Relaxed structures from a DFT study of Ti on Mo's site in MoSe2 (P63/mmc)

They can include metastable forms and reference structures, such as a clean host or a free molecule. Learned potentials proposed many of the starting structures, and made any amorphous part.

A periodic cell (Mo17Se36Ti), relaxed in r2SCAN+rVV10:
54
Lattice="9.916 0 0 4.958 8.5875 0 0 0 13.0926" pbc="T T T"
Se 1.67 0.944 1.634
Se 4.964 0.955 1.617
Se 8.255 0.952 1.628
Se 3.302 3.818 1.621
Se 6.62 3.822 1.624
Se 9.915 3.841 1.634
Se 4.964 6.69 1.626
Se 8.276 6.688 1.61
Se 11.568 6.688 1.615
Mo 3.32 1.896 3.271
Mo 6.588 1.902 3.271
Ti 9.902 1.899 3.271
Mo 4.952 4.767 3.27
Mo 8.259 4.803 3.271
Mo 11.565 4.792 3.271
Mo 6.638 7.613 3.27
Mo 9.914 7.632 3.271
Mo 13.2 7.616 3.271
Se 1.67 0.943 4.907
Se 4.964 0.955 4.926
Se 8.256 0.951 4.913
Se 3.303 3.818 4.92
Se 6.62 3.822 4.917
Se 9.915 3.84 4.907
Se 4.965 6.689 4.915
Se 8.275 6.687 4.931
Se 11.569 6.687 4.927
Se 3.305 1.904 8.157
Se 6.612 1.905 8.157
Se 9.916 1.906 8.157
Se 4.958 4.768 8.159
Se 8.264 4.767 8.157
Se 11.568 4.768 8.156
Se 6.611 7.632 8.158
Se 9.918 7.632 8.158
Se 13.221 7.632 8.157
Mo 1.657 0.959 9.816
Mo 4.963 0.96 9.815
Mo 8.269 0.959 9.815
Mo 3.309 3.82 9.815
Mo 6.616 3.821 9.815
Mo 9.921 3.821 9.815
Mo 4.962 6.685 9.815
Mo 8.268 6.684 9.815
Mo 11.574 6.683 9.815
Se 3.303 1.909 11.474
Se 6.609 1.909 11.473
Se 9.914 1.91 11.473
Se 4.956 4.772 11.471
Se 8.263 4.772 11.472
Se 11.565 4.772 11.473
Se 6.609 7.636 11.473
Se 9.916 7.635 11.471
Se 13.219 7.636 11.473

A periodic cell (Mo17Se36Ti, atomic moments summing to 1.7 μB), relaxed in r2SCAN+rVV10:
54
Lattice="9.916 0 0 4.958 8.5875 0 0 0 13.0926" pbc="T T T"
Se 1.663 0.945 1.616
Se 4.954 0.956 1.611
Se 8.257 0.951 1.629
Se 3.313 3.824 1.617
Se 6.621 3.821 1.62
Se 9.912 3.835 1.614
Se 4.966 6.696 1.623
Se 8.281 6.687 1.605
Se 11.562 6.676 1.606
Mo 3.312 1.914 3.271
Mo 6.573 1.906 3.272
Ti 9.917 1.911 3.271
Mo 4.961 4.776 3.271
Mo 8.269 4.798 3.271
Mo 11.57 4.776 3.271
Mo 6.649 7.62 3.27
Mo 9.918 7.633 3.271
Mo 13.189 7.603 3.269
Se 1.663 0.944 4.925
Se 4.953 0.955 4.931
Se 8.257 0.951 4.913
Se 3.313 3.825 4.924
Se 6.621 3.822 4.921
Se 9.913 3.834 4.928
Se 4.965 6.695 4.918
Se 8.28 6.687 4.936
Se 11.564 6.677 4.934
Se 3.305 1.906 8.158
Se 6.61 1.906 8.157
Se 9.915 1.906 8.157
Se 4.957 4.769 8.158
Se 8.264 4.769 8.157
Se 11.567 4.769 8.157
Se 6.61 7.632 8.158
Se 9.916 7.632 8.159
Se 13.221 7.633 8.157
Mo 1.657 0.959 9.815
Mo 4.962 0.959 9.816
Mo 8.268 0.958 9.815
Mo 3.309 3.821 9.815
Mo 6.615 3.821 9.815
Mo 9.921 3.821 9.815
Mo 4.962 6.684 9.815
Mo 8.267 6.683 9.815
Mo 11.574 6.683 9.815
Se 3.303 1.908 11.473
Se 6.611 1.908 11.473
Se 9.914 1.908 11.473
Se 4.956 4.771 11.472
Se 8.262 4.77 11.472
Se 11.567 4.771 11.472
Se 6.61 7.635 11.473
Se 9.915 7.633 11.471
Se 13.219 7.634 11.473

A periodic cell (Mo17Se36Ti, charge +2), relaxed in r2SCAN+rVV10:
54
Lattice="9.916 0 0 4.958 8.5875 0 0 0 13.0926" pbc="T T T"
Se 1.663 0.936 1.622
Se 8.254 0.944 1.637
Se 4.953 0.961 1.62
Se 3.322 3.822 1.616
Se 6.621 3.819 1.622
Se 9.908 3.841 1.626
Se 4.97 6.701 1.62
Se 8.292 6.684 1.595
Se 11.556 6.665 1.612
Mo 3.303 1.922 3.273
Mo 6.57 1.908 3.284
Ti 9.923 1.915 3.275
Mo 4.964 4.78 3.273
Mo 8.26 4.813 3.278
Mo 11.575 4.765 3.274
Mo 6.66 7.605 3.262
Mo 9.915 7.63 3.273
Mo 13.186 7.598 3.258
Se 1.668 0.935 4.917
Se 4.943 0.956 4.925
Se 8.249 0.952 4.906
Se 3.316 3.832 4.929
Se 6.625 3.824 4.928
Se 9.906 3.838 4.926
Se 4.965 6.702 4.917
Se 8.283 6.695 4.948
Se 11.568 6.675 4.931
Se 3.307 1.907 8.161
Se 6.608 1.903 8.161
Se 9.914 1.905 8.162
Se 4.958 4.767 8.164
Se 8.265 4.769 8.16
Se 11.565 4.766 8.159
Se 6.609 7.631 8.161
Se 9.914 7.633 8.165
Se 13.222 7.634 8.16
Mo 1.658 0.958 9.813
Mo 4.962 0.962 9.816
Mo 8.27 0.959 9.813
Mo 3.31 3.821 9.813
Mo 6.618 3.82 9.812
Mo 9.92 3.822 9.815
Mo 4.963 6.687 9.815
Mo 8.267 6.683 9.814
Mo 11.576 6.682 9.812
Se 3.299 1.907 11.468
Se 6.612 1.909 11.467
Se 9.913 1.907 11.466
Se 4.955 4.772 11.463
Se 8.26 4.771 11.466
Se 11.569 4.772 11.466
Se 6.61 7.636 11.467
Se 9.915 7.631 11.463
Se 13.216 7.634 11.466

A periodic cell (Mo17Se36Ti, charge -2), relaxed in r2SCAN+rVV10:
54
Lattice="9.916 0 0 4.958 8.5875 0 0 0 13.0926" pbc="T T T"
Se 1.662 0.954 1.614
Se 4.964 0.954 1.597
Se 8.261 0.956 1.616
Se 3.301 3.817 1.622
Se 6.618 3.821 1.62
Se 9.918 3.829 1.614
Se 4.963 6.687 1.622
Se 8.273 6.688 1.613
Se 11.568 6.689 1.6
Mo 3.331 1.894 3.269
Mo 6.58 1.902 3.269
Ti 9.912 1.904 3.268
Mo 4.957 4.771 3.268
Mo 8.261 4.792 3.268
Mo 11.566 4.799 3.268
Mo 6.628 7.621 3.269
Mo 9.919 7.636 3.269
Mo 13.2 7.612 3.269
Se 1.662 0.954 4.923
Se 4.964 0.954 4.941
Se 8.262 0.955 4.92
Se 3.302 3.818 4.914
Se 6.618 3.821 4.915
Se 9.918 3.826 4.922
Se 4.963 6.686 4.915
Se 8.273 6.686 4.923
Se 11.569 6.688 4.937
Se 3.304 1.908 8.155
Se 6.611 1.908 8.156
Se 9.915 1.909 8.155
Se 4.957 4.771 8.155
Se 8.263 4.77 8.156
Se 11.567 4.77 8.155
Se 6.609 7.633 8.155
Se 9.915 7.634 8.157
Se 13.221 7.635 8.155
Mo 1.657 0.958 9.817
Mo 4.962 0.96 9.818
Mo 8.268 0.958 9.817
Mo 3.309 3.821 9.818
Mo 6.614 3.821 9.817
Mo 9.92 3.821 9.818
Mo 4.962 6.683 9.818
Mo 8.266 6.683 9.817
Mo 11.574 6.683 9.817
Se 3.304 1.907 11.48
Se 6.612 1.907 11.48
Se 9.916 1.907 11.48
Se 4.957 4.77 11.481
Se 8.262 4.769 11.479
Se 11.568 4.77 11.479
Se 6.61 7.633 11.479
Se 9.916 7.632 11.478
Se 13.221 7.634 11.479

A periodic cell (Mo17Se36Ti, charge -1, atomic moments summing to 0.9 μB), relaxed in r2SCAN+rVV10:
54
Lattice="9.916 0 0 4.958 8.5875 0 0 0 13.0926" pbc="T T T"
Se 1.667 0.948 1.626
Se 4.963 0.955 1.609
Se 8.256 0.953 1.624
Se 3.301 3.818 1.622
Se 6.62 3.822 1.624
Se 9.916 3.838 1.627
Se 4.963 6.689 1.624
Se 8.274 6.689 1.611
Se 11.568 6.689 1.608
Mo 3.325 1.896 3.27
Mo 6.584 1.902 3.271
Ti 9.906 1.899 3.271
Mo 4.954 4.769 3.271
Mo 8.261 4.801 3.271
Mo 11.566 4.796 3.271
Mo 6.633 7.614 3.27
Mo 9.916 7.634 3.271
Mo 13.201 7.613 3.27
Se 1.668 0.946 4.915
Se 4.963 0.954 4.933
Se 8.258 0.951 4.918
Se 3.302 3.817 4.919
Se 6.62 3.821 4.917
Se 9.916 3.836 4.915
Se 4.964 6.688 4.918
Se 8.274 6.688 4.93
Se 11.569 6.687 4.933
Se 3.304 1.907 8.155
Se 6.611 1.907 8.155
Se 9.916 1.908 8.155
Se 4.957 4.77 8.156
Se 8.264 4.769 8.155
Se 11.567 4.77 8.155
Se 6.61 7.633 8.156
Se 9.916 7.633 8.157
Se 13.221 7.634 8.155
Mo 1.657 0.959 9.815
Mo 4.962 0.96 9.815
Mo 8.268 0.959 9.815
Mo 3.309 3.82 9.815
Mo 6.615 3.821 9.815
Mo 9.92 3.821 9.815
Mo 4.962 6.683 9.815
Mo 8.267 6.683 9.815
Mo 11.574 6.683 9.815
Se 3.304 1.908 11.476
Se 6.611 1.908 11.475
Se 9.916 1.908 11.475
Se 4.957 4.77 11.475
Se 8.263 4.77 11.474
Se 11.567 4.771 11.475
Se 6.61 7.634 11.475
Se 9.916 7.633 11.474
Se 13.221 7.634 11.475

A periodic cell (Mo17Se36Ti, charge +1, atomic moments summing to 0.8 μB), relaxed in r2SCAN+rVV10:
54
Lattice="9.916 0 0 4.958 8.5875 0 0 0 13.0926" pbc="T T T"
Se 1.666 0.94 1.622
Se 8.257 0.948 1.632
Se 4.956 0.956 1.617
Se 3.313 3.821 1.619
Se 6.622 3.82 1.622
Se 9.911 3.836 1.622
Se 4.967 6.695 1.623
Se 8.282 6.686 1.604
Se 11.563 6.676 1.612
Mo 3.308 1.911 3.272
Mo 6.577 1.906 3.274
Ti 9.914 1.906 3.271
Mo 4.96 4.775 3.271
Mo 8.267 4.804 3.273
Mo 11.567 4.775 3.271
Mo 6.649 7.616 3.268
Mo 9.916 7.632 3.271
Mo 13.192 7.605 3.268
Se 1.664 0.942 4.919
Se 4.953 0.957 4.925
Se 8.256 0.952 4.909
Se 3.311 3.826 4.923
Se 6.623 3.823 4.921
Se 9.911 3.839 4.921
Se 4.965 6.696 4.917
Se 8.279 6.691 4.938
Se 11.566 6.68 4.929
Se 3.306 1.903 8.16
Se 6.611 1.903 8.16
Se 9.916 1.904 8.159
Se 4.958 4.767 8.162
Se 8.265 4.767 8.159
Se 11.568 4.766 8.158
Se 6.611 7.631 8.161
Se 9.916 7.631 8.162
Se 13.222 7.631 8.159
Mo 1.657 0.959 9.816
Mo 4.963 0.96 9.816
Mo 8.269 0.959 9.815
Mo 3.309 3.821 9.815
Mo 6.617 3.821 9.814
Mo 9.921 3.821 9.814
Mo 4.963 6.686 9.815
Mo 8.268 6.683 9.815
Mo 11.574 6.683 9.814
Se 3.301 1.91 11.472
Se 6.61 1.91 11.471
Se 9.913 1.91 11.471
Se 4.955 4.773 11.468
Se 8.262 4.772 11.469
Se 11.565 4.774 11.47
Se 6.609 7.637 11.47
Se 9.915 7.635 11.468
Se 13.217 7.636 11.47

A periodic cell (Mo37Se76Ti, charge +1, atomic moments summing to 0.8 μB), relaxed in r2SCAN+rVV10:
114
Lattice="-11.5687 -8.5875 0 -13.2214 5.725 0 -6.6107 0 -13.0926" pbc="T T T"
Se -16.506 -7.642 -11.461
Se -24.773 -4.769 -11.477
Se -21.469 -4.769 -11.467
Se -14.876 -4.767 -11.479
Se -18.179 -4.74 -11.471
Se -26.424 -1.913 -11.472
Se -23.128 -1.904 -11.481
Se -19.833 -1.873 -11.478
Se -16.525 -1.887 -11.474
Se -13.23 -1.908 -11.479
Se -9.945 -1.924 -11.493
Se -11.589 0.946 -11.487
Se -8.277 0.95 -11.455
Se -24.797 0.952 -11.476
Se -21.486 0.97 -11.478
Se -18.182 0.973 -11.483
Se -14.873 0.96 -11.48
Se -19.833 3.842 -11.457
Se -16.499 3.804 -11.488
Ti -18.171 -6.66 -9.818
Mo -14.837 -6.663 -9.816
Mo -26.432 -3.827 -9.817
Mo -23.119 -3.81 -9.818
Mo -19.817 -3.766 -9.818
Mo -16.514 -3.79 -9.816
Mo -13.23 -3.815 -9.817
Mo -24.773 -0.953 -9.817
Mo -11.577 -0.956 -9.819
Mo -8.332 -0.983 -9.82
Mo -21.492 -0.934 -9.817
Mo -18.178 -0.928 -9.817
Mo -14.869 -0.942 -9.817
Mo -23.145 1.908 -9.817
Mo -19.83 1.925 -9.818
Mo -16.526 1.905 -9.818
Mo -13.223 1.911 -9.819
Mo -9.972 1.901 -9.82
Mo -18.112 4.756 -9.818
Se -16.51 -7.642 -8.175
Se -21.472 -4.772 -8.17
Se -14.877 -4.768 -8.155
Se -11.576 -4.773 -8.159
Se -18.181 -4.742 -8.164
Se -26.426 -1.914 -8.163
Se -23.129 -1.905 -8.155
Se -19.834 -1.875 -8.157
Se -16.526 -1.887 -8.16
Se -13.23 -1.909 -8.156
Se -11.59 0.945 -8.151
Se -8.281 0.949 -8.184
Se -21.487 0.97 -8.158
Se -18.183 0.973 -8.152
Se -14.873 0.96 -8.156
Se -19.836 3.841 -8.18
Se -13.205 3.817 -8.159
Se -9.946 -1.923 -8.143
Se -16.5 3.804 -8.147
Se -18.178 -6.679 -4.932
Se -14.873 -6.679 -4.932
Se -11.568 -6.678 -4.932
Se -23.136 -3.815 -4.932
Se -19.829 -3.816 -4.932
Se -16.526 -3.817 -4.931
Se -13.22 -3.816 -4.931
Se -9.914 -3.815 -4.931
Se -21.483 -0.953 -4.932
Se -18.177 -0.954 -4.932
Se -14.872 -0.954 -4.931
Se -11.567 -0.953 -4.93
Se -8.261 -0.952 -4.932
Se -4.956 -0.952 -4.932
Se -19.83 1.911 -4.932
Se -16.524 1.91 -4.931
Se -13.219 1.91 -4.93
Se -9.914 1.909 -4.932
Se -14.873 4.773 -4.931
Mo -13.222 -7.633 -3.273
Mo -21.485 -4.77 -3.274
Mo -18.179 -4.772 -3.272
Mo -14.874 -4.772 -3.272
Mo -11.569 -4.771 -3.273
Mo -8.263 -4.771 -3.274
Mo -23.137 -1.907 -3.274
Mo -19.832 -1.909 -3.274
Mo -16.527 -1.91 -3.273
Mo -13.221 -1.909 -3.272
Mo -9.915 -1.909 -3.273
Mo -6.61 -1.909 -3.273
Mo -18.179 0.954 -3.275
Mo -14.874 0.953 -3.273
Mo -11.569 0.954 -3.271
Mo -8.263 0.954 -3.273
Mo -4.957 0.955 -3.272
Mo -16.527 3.817 -3.273
Mo -13.222 3.817 -3.273
Se -14.874 -6.68 -1.613
Se -11.569 -6.679 -1.614
Se -23.138 -3.815 -1.614
Se -19.833 -3.816 -1.615
Se -16.526 -3.818 -1.613
Se -13.221 -3.817 -1.613
Se -9.916 -3.817 -1.614
Se -6.611 -3.817 -1.615
Se -21.485 -0.954 -1.614
Se -18.18 -0.954 -1.615
Se -14.875 -0.955 -1.614
Se -11.568 -0.955 -1.614
Se -8.263 -0.954 -1.614
Se -4.958 -0.954 -1.614
Se -16.527 1.908 -1.615
Se -13.222 1.91 -1.614
Se -9.916 1.91 -1.615
Se -6.611 1.908 -1.614
Se -14.875 4.772 -1.613

A periodic cell (Mo37Se76Ti), relaxed in r2SCAN+rVV10:
114
Lattice="-11.5687 -8.5875 0 -13.2214 5.725 0 -6.6107 0 -13.0926" pbc="T T T"
Se -16.5 -7.647 -11.454
Se -24.773 -4.774 -11.478
Se -21.471 -4.773 -11.471
Se -14.885 -4.778 -11.47
Se -18.179 -4.739 -11.454
Se -26.413 -1.919 -11.479
Se -23.123 -1.907 -11.478
Se -19.833 -1.875 -11.48
Se -16.525 -1.878 -11.48
Se -13.232 -1.917 -11.477
Se -9.939 -1.923 -11.479
Se -24.797 0.948 -11.477
Se -11.591 0.944 -11.479
Se -8.287 0.942 -11.456
Se -21.488 0.969 -11.478
Se -18.181 0.972 -11.479
Se -14.872 0.956 -11.482
Se -19.832 3.831 -11.471
Se -16.502 3.804 -11.48
Ti -18.181 -6.682 -9.819
Mo -14.829 -6.696 -9.818
Mo -26.425 -3.824 -9.818
Mo -23.122 -3.819 -9.819
Mo -19.838 -3.769 -9.819
Mo -16.52 -3.77 -9.818
Mo -13.235 -3.827 -9.818
Mo -24.775 -0.958 -9.818
Mo -11.584 -0.962 -9.819
Mo -8.296 -0.981 -9.819
Mo -21.484 -0.936 -9.819
Mo -18.18 -0.932 -9.819
Mo -14.872 -0.945 -9.818
Mo -23.149 1.902 -9.819
Mo -19.834 1.925 -9.819
Mo -16.518 1.904 -9.818
Mo -13.228 1.907 -9.818
Mo -9.955 1.897 -9.819
Mo -18.144 4.743 -9.818
Se -16.5 -7.647 -8.183
Se -21.471 -4.774 -8.166
Se -14.885 -4.778 -8.166
Se -11.575 -4.777 -8.159
Se -18.179 -4.739 -8.184
Se -26.413 -1.919 -8.157
Se -23.123 -1.907 -8.159
Se -19.833 -1.875 -8.157
Se -16.525 -1.878 -8.157
Se -13.232 -1.917 -8.159
Se -9.939 -1.923 -8.158
Se -11.591 0.944 -8.158
Se -8.287 0.942 -8.181
Se -21.488 0.969 -8.159
Se -18.181 0.973 -8.159
Se -14.872 0.956 -8.155
Se -19.832 3.831 -8.166
Se -16.502 3.804 -8.156
Se -13.204 3.814 -8.159
Se -18.179 -6.679 -4.934
Se -14.873 -6.68 -4.933
Se -11.568 -6.679 -4.93
Se -23.137 -3.816 -4.931
Se -19.83 -3.816 -4.933
Se -16.527 -3.816 -4.933
Se -13.221 -3.817 -4.931
Se -9.915 -3.817 -4.931
Se -21.485 -0.954 -4.931
Se -18.179 -0.954 -4.932
Se -14.873 -0.954 -4.931
Se -11.568 -0.953 -4.932
Se -8.264 -0.953 -4.934
Se -4.957 -0.953 -4.933
Se -19.833 1.909 -4.932
Se -16.526 1.909 -4.932
Se -13.221 1.909 -4.931
Se -9.915 1.908 -4.934
Se -14.874 4.771 -4.931
Mo -13.221 -7.633 -3.272
Mo -21.484 -4.77 -3.274
Mo -18.179 -4.77 -3.274
Mo -14.873 -4.771 -3.273
Mo -11.568 -4.771 -3.271
Mo -8.263 -4.771 -3.271
Mo -23.137 -1.908 -3.271
Mo -19.832 -1.908 -3.272
Mo -16.526 -1.908 -3.273
Mo -13.22 -1.908 -3.273
Mo -9.915 -1.908 -3.273
Mo -6.61 -1.907 -3.274
Mo -18.179 0.955 -3.273
Mo -14.874 0.955 -3.273
Mo -11.568 0.955 -3.273
Mo -8.263 0.955 -3.275
Mo -4.957 0.955 -3.274
Mo -16.526 3.818 -3.273
Mo -13.221 3.818 -3.271
Se -14.874 -6.68 -1.613
Se -11.568 -6.679 -1.611
Se -23.136 -3.816 -1.612
Se -19.832 -3.816 -1.614
Se -16.526 -3.817 -1.614
Se -13.22 -3.816 -1.613
Se -9.916 -3.816 -1.612
Se -6.61 -3.816 -1.614
Se -21.484 -0.955 -1.612
Se -18.179 -0.954 -1.614
Se -14.874 -0.954 -1.614
Se -11.568 -0.954 -1.614
Se -8.263 -0.953 -1.615
Se -4.957 -0.954 -1.614
Se -16.526 1.909 -1.614
Se -13.221 1.909 -1.613
Se -9.915 1.909 -1.615
Se -6.61 1.909 -1.615
Se -14.874 4.772 -1.612

A periodic cell (Mo37Se76Ti, charge -2), relaxed in r2SCAN+rVV10:
114
Lattice="-11.5687 -8.5875 0 -13.2214 5.725 0 -6.6107 0 -13.0926" pbc="T T T"
Se -16.516 -7.638 -11.474
Se -24.777 -4.776 -11.478
Se -21.474 -4.775 -11.473
Se -18.18 -4.759 -11.474
Se -14.884 -4.777 -11.473
Se -26.43 -1.916 -11.483
Se -23.126 -1.908 -11.478
Se -19.829 -1.892 -11.482
Se -16.531 -1.895 -11.484
Se -13.233 -1.913 -11.479
Se -9.93 -1.912 -11.482
Se -24.798 0.948 -11.478
Se -11.576 0.946 -11.484
Se -21.489 0.967 -11.477
Se -18.179 0.969 -11.478
Se -14.873 0.956 -11.482
Se -8.27 0.95 -11.474
Se -19.833 3.83 -11.473
Se -16.513 3.816 -11.483
Ti -18.179 -6.68 -9.821
Mo -14.841 -6.686 -9.82
Mo -26.426 -3.823 -9.82
Mo -23.129 -3.816 -9.821
Mo -19.841 -3.784 -9.821
Mo -16.517 -3.784 -9.821
Mo -13.226 -3.819 -9.82
Mo -24.781 -0.963 -9.82
Mo -11.584 -0.96 -9.82
Mo -8.287 -0.976 -9.82
Mo -21.479 -0.938 -9.82
Mo -18.177 -0.935 -9.821
Mo -14.881 -0.946 -9.82
Mo -23.153 1.909 -9.82
Mo -19.833 1.919 -9.82
Mo -16.516 1.913 -9.82
Mo -13.222 1.901 -9.82
Mo -9.944 1.903 -9.821
Mo -18.157 4.749 -9.82
Se -16.516 -7.637 -8.167
Se -21.473 -4.774 -8.168
Se -18.179 -4.759 -8.168
Se -14.884 -4.777 -8.168
Se -11.576 -4.777 -8.162
Se -26.43 -1.916 -8.158
Se -23.126 -1.908 -8.163
Se -19.829 -1.892 -8.159
Se -16.531 -1.895 -8.157
Se -13.233 -1.913 -8.162
Se -9.93 -1.912 -8.158
Se -11.575 0.947 -8.157
Se -21.488 0.966 -8.163
Se -18.179 0.969 -8.163
Se -14.873 0.956 -8.159
Se -8.269 0.951 -8.166
Se -19.833 3.83 -8.168
Se -16.513 3.817 -8.158
Se -13.209 3.812 -8.163
Se -18.178 -6.679 -4.939
Se -14.873 -6.678 -4.937
Se -11.568 -6.678 -4.933
Se -23.137 -3.815 -4.935
Se -19.833 -3.817 -4.937
Se -16.526 -3.817 -4.937
Se -13.22 -3.817 -4.935
Se -9.916 -3.817 -4.934
Se -21.485 -0.954 -4.934
Se -18.18 -0.954 -4.935
Se -14.873 -0.954 -4.935
Se -11.567 -0.954 -4.935
Se -8.262 -0.953 -4.937
Se -4.958 -0.953 -4.937
Se -19.832 1.909 -4.935
Se -16.526 1.909 -4.934
Se -13.221 1.91 -4.935
Se -9.915 1.91 -4.937
Se -14.874 4.772 -4.935
Mo -13.222 -7.632 -3.272
Mo -21.486 -4.77 -3.273
Mo -18.179 -4.771 -3.276
Mo -14.874 -4.771 -3.274
Mo -11.568 -4.771 -3.271
Mo -8.263 -4.771 -3.273
Mo -23.137 -1.908 -3.271
Mo -19.833 -1.909 -3.273
Mo -16.526 -1.909 -3.274
Mo -13.22 -1.909 -3.272
Mo -9.914 -1.909 -3.273
Mo -6.61 -1.908 -3.274
Mo -18.179 0.954 -3.273
Mo -14.873 0.954 -3.273
Mo -11.568 0.954 -3.274
Mo -8.263 0.954 -3.276
Mo -4.957 0.955 -3.275
Mo -16.526 3.818 -3.273
Mo -13.221 3.817 -3.273
Se -14.873 -6.678 -1.61
Se -11.568 -6.678 -1.607
Se -23.137 -3.815 -1.609
Se -19.831 -3.817 -1.612
Se -16.527 -3.817 -1.612
Se -13.221 -3.817 -1.609
Se -9.915 -3.816 -1.609
Se -6.61 -3.816 -1.611
Se -21.484 -0.954 -1.609
Se -18.178 -0.954 -1.612
Se -14.873 -0.954 -1.612
Se -11.567 -0.954 -1.612
Se -8.262 -0.953 -1.613
Se -4.957 -0.952 -1.612
Se -16.525 1.91 -1.612
Se -13.22 1.909 -1.611
Se -9.915 1.909 -1.613
Se -6.61 1.91 -1.614
Se -14.873 4.773 -1.609

A periodic cell (Mo37Se76Ti, charge -1, atomic moments summing to 0.9 μB), relaxed in r2SCAN+rVV10:
114
Lattice="-11.5687 -8.5875 0 -13.2214 5.725 0 -6.6107 0 -13.0926" pbc="T T T"
Se -16.505 -7.643 -11.462
Se -24.772 -4.776 -11.478
Se -21.469 -4.776 -11.471
Se -14.885 -4.778 -11.471
Se -18.179 -4.747 -11.459
Se -26.419 -1.919 -11.479
Se -23.124 -1.91 -11.477
Se -19.831 -1.881 -11.479
Se -16.528 -1.885 -11.481
Se -13.234 -1.916 -11.479
Se -9.937 -1.918 -11.48
Se -24.799 0.947 -11.477
Se -11.584 0.943 -11.48
Se -8.279 0.944 -11.462
Se -21.489 0.969 -11.476
Se -18.181 0.974 -11.477
Se -14.873 0.956 -11.482
Se -19.832 3.833 -11.472
Se -16.506 3.811 -11.48
Ti -18.179 -6.686 -9.818
Mo -14.831 -6.691 -9.819
Mo -26.421 -3.826 -9.819
Mo -23.121 -3.819 -9.819
Mo -19.836 -3.772 -9.818
Mo -16.518 -3.773 -9.819
Mo -13.229 -3.822 -9.818
Mo -24.774 -0.96 -9.818
Mo -11.586 -0.964 -9.819
Mo -8.294 -0.98 -9.819
Mo -21.483 -0.934 -9.819
Mo -18.177 -0.929 -9.819
Mo -14.874 -0.943 -9.819
Mo -23.152 1.905 -9.818
Mo -19.834 1.926 -9.819
Mo -16.516 1.909 -9.819
Mo -13.225 1.905 -9.819
Mo -9.952 1.897 -9.819
Mo -18.149 4.747 -9.819
Se -16.505 -7.643 -8.175
Se -21.469 -4.776 -8.166
Se -14.885 -4.778 -8.166
Se -11.577 -4.778 -8.16
Se -18.178 -4.747 -8.178
Se -26.419 -1.919 -8.158
Se -23.124 -1.91 -8.161
Se -19.831 -1.881 -8.158
Se -16.528 -1.885 -8.157
Se -13.234 -1.916 -8.158
Se -9.936 -1.918 -8.157
Se -11.585 0.943 -8.157
Se -8.279 0.944 -8.175
Se -21.489 0.969 -8.161
Se -18.18 0.974 -8.16
Se -14.873 0.956 -8.156
Se -19.832 3.833 -8.166
Se -16.506 3.811 -8.158
Se -13.204 3.812 -8.16
Se -18.178 -6.679 -4.936
Se -14.874 -6.679 -4.935
Se -11.568 -6.678 -4.933
Se -23.137 -3.815 -4.934
Se -19.831 -3.816 -4.935
Se -16.526 -3.817 -4.935
Se -13.221 -3.817 -4.933
Se -9.915 -3.816 -4.933
Se -21.484 -0.954 -4.933
Se -18.179 -0.954 -4.934
Se -14.873 -0.954 -4.933
Se -11.567 -0.953 -4.933
Se -8.262 -0.953 -4.936
Se -4.957 -0.952 -4.936
Se -19.831 1.909 -4.934
Se -16.526 1.909 -4.934
Se -13.22 1.91 -4.933
Se -9.915 1.909 -4.935
Se -14.874 4.772 -4.934
Mo -13.221 -7.633 -3.272
Mo -21.485 -4.77 -3.273
Mo -18.179 -4.771 -3.274
Mo -14.874 -4.771 -3.273
Mo -11.568 -4.771 -3.271
Mo -8.263 -4.771 -3.273
Mo -23.137 -1.908 -3.272
Mo -19.832 -1.909 -3.273
Mo -16.526 -1.909 -3.273
Mo -13.221 -1.909 -3.272
Mo -9.915 -1.908 -3.273
Mo -6.61 -1.908 -3.274
Mo -18.179 0.954 -3.274
Mo -14.874 0.954 -3.273
Mo -11.568 0.955 -3.273
Mo -8.263 0.955 -3.274
Mo -4.957 0.955 -3.274
Mo -16.526 3.817 -3.273
Mo -13.221 3.818 -3.272
Se -14.873 -6.679 -1.611
Se -11.568 -6.678 -1.609
Se -23.137 -3.815 -1.61
Se -19.832 -3.816 -1.612
Se -16.526 -3.817 -1.612
Se -13.22 -3.817 -1.61
Se -9.915 -3.816 -1.61
Se -6.61 -3.816 -1.612
Se -21.485 -0.954 -1.61
Se -18.179 -0.954 -1.613
Se -14.874 -0.954 -1.612
Se -11.567 -0.954 -1.612
Se -8.262 -0.953 -1.613
Se -4.957 -0.953 -1.612
Se -16.526 1.909 -1.613
Se -13.221 1.91 -1.612
Se -9.915 1.91 -1.613
Se -6.61 1.909 -1.613
Se -14.874 4.773 -1.61

A periodic cell (Mo17Se36Ti, charge +1, net moment 1 μB), relaxed in HSE06:
54
Lattice="9.916 0 0 4.958 8.5875 0 0 0 13.0926" pbc="T T T"
Se 1.669 0.94 1.643
Se 4.953 0.951 1.626
Se 3.309 3.82 1.638
Se 6.623 3.817 1.644
Se 9.911 3.841 1.642
Se 4.962 6.693 1.645
Se 8.282 6.69 1.618
Se 11.558 6.678 1.622
Se 8.255 0.948 1.655
Mo 3.323 1.907 3.272
Mo 6.561 1.897 3.271
Ti 9.92 1.91 3.271
Mo 4.959 4.77 3.271
Mo 8.269 4.818 3.272
Mo 11.572 4.788 3.27
Mo 6.655 7.612 3.269
Mo 9.918 7.634 3.271
Mo 13.179 7.596 3.27
Se 1.667 0.941 4.899
Se 8.254 0.95 4.886
Se 4.951 0.951 4.915
Se 3.308 3.823 4.903
Se 6.623 3.818 4.898
Se 9.912 3.843 4.899
Se 4.961 6.693 4.895
Se 8.281 6.692 4.923
Se 11.559 6.679 4.918
Se 3.306 1.905 8.181
Se 6.611 1.905 8.181
Se 9.917 1.906 8.181
Se 4.959 4.769 8.182
Se 8.265 4.769 8.181
Se 11.569 4.768 8.18
Se 6.612 7.633 8.182
Se 9.917 7.633 8.182
Se 13.223 7.633 8.181
Mo 1.657 0.959 9.816
Mo 4.962 0.959 9.816
Mo 8.268 0.959 9.815
Mo 3.309 3.82 9.815
Mo 6.616 3.82 9.815
Mo 9.921 3.821 9.814
Mo 4.962 6.685 9.815
Mo 8.268 6.683 9.815
Mo 11.573 6.683 9.814
Se 6.611 1.91 11.45
Se 9.915 1.91 11.449
Se 4.957 4.773 11.448
Se 8.264 4.773 11.448
Se 11.567 4.773 11.449
Se 6.611 7.636 11.449
Se 9.916 7.635 11.449
Se 13.219 7.636 11.449
Se 3.304 1.91 11.451
